Magnetic moments of FeNiHg4 (P6222)

The starting structure is that of Mg4NiCu (P6222), with Ni replaced by Fe, Mg replaced by Hg, and Cu replaced by Ni.

Method
VASP relaxed the atoms and the lattice in PBE, with PBE PAW potentials (Fe_pv, Ni_pv, Hg), a 520 eV cutoff, Gaussian smearing of 0.1 eV and 6×6×2 k-points along the computed cell's own vectors. The spins are collinear and spin–orbit coupling is left out, so no moment has an orbital part. An atom's moment is the part within a sphere round it, so the atoms' moments needn't add up to the cell's. In a test, such moments on V to Ni lay typically 0.2 to 0.4 μB from measured ordered moments. In a test, a search of spin orders like the one below ended with antiparallel spins for three in four known antiferromagnets, and with parallel ones for seven in eight ferromagnets.

Computing times, on virtual CPUs of a shared Intel Xeon server
Method | k-points | Work | Runs | Total CPU time
PBE (VASP) | 6×6×2 | 1 cell of 18 atoms, relaxed | 4 | 2.6 h
A total includes any relaxation, mostly from another method's geometry, and further runs for band edges, spin states, other properties or references, whose cells and meshes can differ.

The PBE formation energy is against the pure elements, each relaxed by the same method, and has no fitted corrections. In a test on known compounds, such values lay typically 0.05 eV per atom from measured enthalpies, and over 0.18 in one case of ten.

Results
Property | Method and value
Net spin moment of the 18-atom cell | PBE gives 8.88 μB
Formation energy | PBE gives 0.255 eV/atom
Volume | PBE gives 19.47 Å³ per atom

In PBE the state given has parallel spins, and no gap or one of under 0.1 eV. Its spins started with sizes of 3 μB on Fe and 1.5 μB on Ni. The crystal was first relaxed from a start with parallel spins, and one other pattern of signs was then tried at that geometry. The first state is the one given. The other had antiparallel spins that don't cancel, with a net moment of 2.93 μB for this cell, and lay 39 meV per atom of Fe above it. An order that wasn't tried may lie lower. The relaxation kept the symmetry of the atoms and their starting spins. Any distortions of under 0.02 Å were then averaged out.

As the formation energy is positive, the crystal is unstable against its elements in this method.

Structure
The crystal is hexagonal (P6222). Its 18-atom cell in fractional coordinates:
a, b, c = 5.386, 5.386, 13.95 Å; α, β, γ = 90°, 90°, 120°
Fe 0 0 0.5
Fe 0 0 0.1667
Fe 0 0 0.8333
Ni 0.5 0 0.5
Ni 0 0.5 0.1667
Ni 0.5 0.5 0.8333
Hg 0.8317 0.6634 0
Hg 0.3366 0.1683 0.6667
Hg 0.8317 0.1683 0.3333
Hg 0.1683 0.3366 0
Hg 0.6634 0.8317 0.6667
Hg 0.1683 0.8317 0.3333
Hg 0.5 0 0.8859
Hg 0 0.5 0.5526
Hg 0.5 0.5 0.2192
Hg 0.5 0 0.1141
Hg 0.5 0.5 0.4474
Hg 0 0.5 0.7808

Spin moments in μB, in the same order of atoms:
PBE: 2.73 2.73 2.73 0.28 0.28 0.28 −0.01 −0.01 −0.01 −0.01 −0.01 −0.01 −0.02 −0.02 −0.02 −0.02 −0.02 −0.02